Ba3La6Co2Cu (P-31m)

Ba3La6Co2Cu was derived from BaLa2Co (P-3m1) by replacing 33.3% of the Co by Cu in an ordered pattern.

PBEsol: plane-wave DFT, gave the structure
HSE06: hybrid DFT, relaxed for itself
PET-OMat-S: machine-learned potential, relaxed for itself
r2SCAN: meta-GGA DFT, relaxed for itself

Computing times, on virtual CPUs of a shared AMD EPYC server
Method | k-points | One run
PBEsol | 6×6×4 | 86 s on 1 CPU
r2SCAN | 6×6×4 | 87 s on 1 CPU
HSE06 | 6×6×4 | 69 s on 12 CPUs
HISS | 6×6×4 | 87 s on 12 CPUs
PET-OMat-S | n/a | under 1 s on 1 CPU
PBEsol+DMFT (w2dynamics) | 6×6×4 | not given
One run is the wall time to compute the 12-atom cell from scratch, at fixed geometry with those k-points, plus any analysis of its bands, orbitals and charges, which differs between methods. DMFT's k-points and times are for primitive cells, which can have fewer atoms, and one run covers its bands and all the iterations of its loop.

A machine-learned potential finds that this structure, once disturbed, distorts and gains at least 6 meV per atom. The properties listed below are for a state with no moment on Co. HSE06 tends to make a metal's bands too wide and its moments too large, so a GGA is often nearer to measurement. The density of states is a broadened average over interpolated bands, and can be 20% or more from the value at the Fermi level itself.

The crystal is trigonal (P-31m). Its primitive cell in POSCAR format:
Ba3La6Co2Cu
1.0
0 7.1425 0
-6.1856 3.5712 0
0 0 9.6076
Cu Co Ba La
1 2 3 6
Direct
0 0 0.5
0.3333 0.3333 0.5
0.6667 0.6667 0.5
0 0 0
0.3333 0.3333 0
0.6667 0.6667 0
0.3526 0 0.3491
0.6474 0.3526 0.3491
0 0.6474 0.3491
0.3526 0.6474 0.6509
0.6474 0 0.6509
0 0.3526 0.6509

Property | PBEsol | HSE06 | PET-OMat-S | r2SCAN
Formation energy (eV/atom) | −0.002 | 0.083 | −0.033 | 0.034
Volume per atom (Å³) | 35.37 | 39.12 | 38.49 | 38.21
Bulk modulus (GPa) | 21 | n/a | 18 | n/a
Density of states within 0.4 eV of E_F (states/eV per atom) | 1.22 | 1.04 | n/a | 1.20
Shear modulus (GPa) | 8 | n/a | 7 | n/a
Debye temperature from elasticity (K) | 121 | n/a | 115 | n/a

It has no band gap in PBEsol. It has none in HSE06 or HISS either. Dynamical mean-field theory (PBEsol+DMFT in w2dynamics; U = 7.3 eV and J = 0.88 eV on Co d; no 4f states) describes the paramagnet at 600 K. Such results depend on U and J. The paramagnet is a Fermi liquid. It has a mass enhancement of 1.0 and no large unscreened d moment.

At 0 K, PBEsol finds a vibration that is very soft or unstable.